Relaxed structures: WO3

A uniaxial stress strained WO3 along [110]. Positive strain is tensile. The atoms and the rest of the lattice relaxed, so that the only stress is the imposed one.

WO3 (Pm-3m), -2% uniaxial strain along [110], relaxed in PBEsol (GPAW):
{"group": "Cmmm", "cell": {"a": 5.268, "b": 5.447, "c": 3.803}, "sites": [["O", "2d", 0, 0, 0.5], ["O", "4e", 0.25, 0.25, 0], ["W", "2a", 0, 0, 0]]}

WO3 (Pm-3m), -3% uniaxial strain along [110], relaxed in PBEsol (GPAW):
{"group": "Cmmm", "cell": {"a": 5.214, "b": 5.484, "c": 3.804}, "sites": [["O", "2d", 0, 0, 0.5], ["O", "4e", 0.25, 0.25, 0], ["W", "2a", 0, 0, 0]]}

WO3 (Pm-3m), -3% uniaxial strain along [110], other dimensions held, relaxed in PBEsol (GPAW):
{"group": "Cmmm", "cell": {"a": 5.214, "b": 5.376, "c": 3.801}, "sites": [["O", "2d", 0, 0, 0.5], ["O", "4e", 0.25, 0.25, 0], ["W", "2a", 0, 0, 0]]}
